Relaxed structures: Ba3CaIr2O9

One point defect at a time was put into Ba3CaIr2O9: O vacancy (next to 1 Ir); Ba vacancy (site 2 of 2); N interstitial. The perfect cell has 30 atoms. Its lattice was held, and the atoms relaxed.

Ba3CaIr2O9 (P-3m1), spin-polarized, relaxed in r2SCAN:
{"group": "P-3m1", "cell": {"a": 5.826, "c": 7.164}, "sites": [["Ba", "1a", 0, 0, 0], ["Ba", "2d", "1/3", "2/3", 0.3347], ["Ca", "1b", 0, 0, 0.5], ["Ir", "2d", "1/3", "2/3", 0.8415], ["O", "3e", 0, 0.5, 0], ["O", "6i", 0.1787, 0.3575, 0.6861]]}

Ba3CaIr2O9 (P-3m1), spin-polarized, relaxed in PBEsol (doubtful):
{"group": "P-3m1", "cell": {"a": 5.781, "c": 7.102}, "sites": [["Ba", "1a", 0, 0, 0], ["Ba", "2d", "1/3", "2/3", 0.6638], ["Ca", "1b", 0, 0, 0.5], ["Ir", "2d", "1/3", "2/3", 0.1565], ["O", "3e", 0, 0.5, 0], ["O", "6i", 0.1784, 0.3568, 0.3143]]}

A neutral O vacancy (next to 1 Ir) in Ba3CaIr2O9 (P-3m1), 30-atom cell, spin-polarized, relaxed in r2SCAN:
29
Lattice="5.8261 0 0 -2.9131 5.0456 0 0 0 14.328" pbc="T T T"
O 1.441 2.532 0.093
Ir 2.933 1.67 1.162
O 4.329 0.864 2.192
Ba 0.026 3.349 2.303
O 1.623 0.857 2.352
O 2.983 3.212 2.352
Ca 5.762 0.037 3.55
Ba 2.837 1.726 4.786
O -0.188 1.915 4.811
O 1.161 4.251 4.811
Ir -0.206 3.483 5.908
O 2.842 0.002 7.107
O 4.332 2.583 7.107
O 1.588 2.447 7.201
Ba 5.755 0.041 7.269
Ir 2.935 1.669 8.311
O 4.355 0.85 9.396
O 1.62 0.862 9.444
O 2.977 3.212 9.444
Ba 0.042 3.34 9.556
Ca -2.866 5.018 10.779
Ba 2.957 1.656 11.94
O 0.055 1.773 12.118
O -1.292 4.11 12.058
O 1.406 4.112 12.118
Ir 0.026 3.348 13.213
O 2.891 0.014 14.318
O 4.346 2.535 14.318
Ba -2.882 5.028 14.323

A neutral O vacancy (next to 1 Ir) in Ba3CaIr2O9 (P-3m1), 30-atom cell, spin-polarized, relaxed in PBEsol (doubtful):
29
Lattice="5.7814 0 0 -2.8907 5.0068 0 0 0 14.2048" pbc="T T T"
O 1.428 2.514 0.11
Ir 2.913 1.656 1.15
O 4.31 0.849 2.171
O 1.614 0.845 2.345
O 2.966 3.186 2.345
Ba 0.019 3.327 2.303
Ca 5.722 0.034 3.547
Ba 2.804 1.719 4.725
O -0.198 1.911 4.775
O 1.137 4.223 4.775
Ir -0.251 3.483 5.863
O 2.774 0.043 7.013
O 4.24 2.583 7.013
Ba 5.705 0.044 7.214
O 1.495 2.475 7.227
Ir 2.931 1.645 8.19
O 4.348 0.828 9.295
O 1.648 0.834 9.359
O 2.992 3.163 9.359
Ba 0.066 3.3 9.476
Ca -2.823 4.968 10.675
Ba 2.955 1.632 11.818
O -1.269 4.071 11.944
O 0.073 1.744 12.012
O 1.417 4.072 12.012
Ir 0.037 3.317 13.108
O 2.866 0.015 14.191
O 4.311 2.518 14.191
Ba -2.853 4.985 14.202

A neutral Ba vacancy (site 2 of 2) in Ba3CaIr2O9 (P-3m1), 30-atom cell, spin-polarized, relaxed in r2SCAN (doubtful):
29
Lattice="5.8261 0 0 -2.9131 5.0456 0 0 0 14.328" pbc="T T T"
Ba 0 0 0.066
Ir 2.913 1.682 1.148
O 1.587 0.916 2.179
O 4.239 0.916 2.179
O 2.913 3.213 2.179
Ca 0 0 3.523
Ba 2.913 1.682 4.675
O 0 1.772 4.992
O -1.378 4.159 4.992
O 1.378 4.159 4.992
Ir 0 3.364 6.009
Ba 0 0 7.172
O -1.453 2.525 7.186
O 1.453 2.525 7.186
O 0 5.042 7.186
Ir 2.913 1.682 8.318
O 1.562 0.902 9.431
O 4.264 0.902 9.431
O 2.913 3.242 9.431
Ba 0 3.364 9.543
Ca 0 0 10.764
Ba 2.913 1.682 11.948
O 0 1.816 12.105
O -1.34 4.137 12.105
O 1.34 4.137 12.105
Ir 0 3.364 13.223
O 2.913 0.045 14.256
O 1.495 2.5 14.256
O 4.331 2.5 14.256

A neutral Ba vacancy (site 2 of 2) in Ba3CaIr2O9 (P-3m1), 30-atom cell, spin-polarized, relaxed in PBEsol (doubtful):
29
Lattice="5.7814 0 0 -2.8907 5.0068 0 0 0 14.2048" pbc="T T T"
Ba 0 0 0.072
Ir 2.891 1.669 1.106
O 1.57 0.907 2.167
O 4.211 0.907 2.167
O 2.891 3.193 2.167
Ca 0 0 3.487
Ba 2.891 1.669 4.582
O 0 1.757 4.955
O -1.369 4.128 4.955
O 1.369 4.128 4.955
Ir 0 3.338 5.99
Ba 0 0 7.106
O -1.437 2.508 7.128
O 1.437 2.508 7.128
O 0 4.997 7.128
Ir 2.891 1.669 8.224
O 1.549 0.894 9.347
O 4.233 0.894 9.347
O 2.891 3.218 9.347
Ba 0 3.338 9.492
Ca 0 0 10.677
Ba 2.891 1.669 11.83
O 0 1.796 11.995
O -1.335 4.109 11.995
O 1.335 4.109 11.995
Ir 0 3.338 13.127
O 2.891 0.045 14.141
O 1.484 2.481 14.141
O 4.297 2.481 14.141

A neutral N interstitial in Ba3CaIr2O9 (P-3m1), 30-atom cell, spin-polarized, relaxed in r2SCAN:
31
Lattice="5.8261 0 0 -2.9131 5.0456 0 0 0 14.328" pbc="T T T"
Ir 2.917 1.593 1.073
O 4.264 0.742 2.133
Ba 0.007 3.399 2.109
O 1.573 0.774 2.176
O 2.937 3.104 2.227
Ca 2.914 4.811 3.519
O -0.102 1.901 4.079
Ba 2.881 1.598 4.703
O 1.349 4.142 4.972
O -1.388 4.169 5.031
N -0.032 1.83 5.35
Ir 0 3.453 6.171
O 2.955 0.302 7.111
Ba 2.916 5.025 7.322
O 1.48 2.735 7.395
O -1.442 2.771 7.453
Ir 2.923 1.764 8.393
O 1.579 0.867 9.425
O 4.259 0.887 9.453
O 2.895 3.203 9.62
Ba 0.015 3.381 9.664
Ca 0.01 0.015 10.781
Ba 2.922 1.673 11.932
O 0.027 1.777 12.063
O -1.348 4.112 12.052
O 1.367 4.132 12.073
Ir 0.006 3.339 13.153
O -0.026 5.038 14.215
O 1.47 2.501 14.296
O 4.362 2.479 14.274
Ba 2.921 5.012 14.272

A neutral N interstitial in Ba3CaIr2O9 (P-3m1), 30-atom cell, spin-polarized, relaxed in PBEsol (doubtful):
31
Lattice="5.7814 0 0 -2.8907 5.0068 0 0 0 14.2048" pbc="T T T"
O 1.464 2.523 0.012
Ir 2.902 1.584 1.058
O 4.251 0.674 2.038
Ba 0.019 3.374 2.111
O 1.571 0.804 2.214
O 2.987 3.081 2.22
Ca 2.896 4.788 3.503
O -0.393 1.882 4.029
Ba 2.768 1.589 4.701
O 1.281 4.067 4.838
O -1.422 4.158 5.067
N -0.105 1.79 5.278
Ir 0.009 3.411 6.124
O 3.048 0.253 7.051
O 1.531 2.65 7.224
Ba -2.874 4.988 7.262
O -1.374 2.81 7.46
Ir 2.929 1.753 8.308
O 1.576 0.839 9.309
O 4.237 0.921 9.418
O 2.82 3.205 9.528
Ba 0.051 3.366 9.592
Ca 0.037 0.021 10.686
Ba 2.922 1.674 11.817
O -1.313 4.051 11.912
O 0.108 1.762 11.972
O 1.382 4.139 12.001
Ir 0.023 3.319 13.057
O 2.784 0 14.089
O 4.329 2.437 14.12
Ba -2.865 4.975 14.148
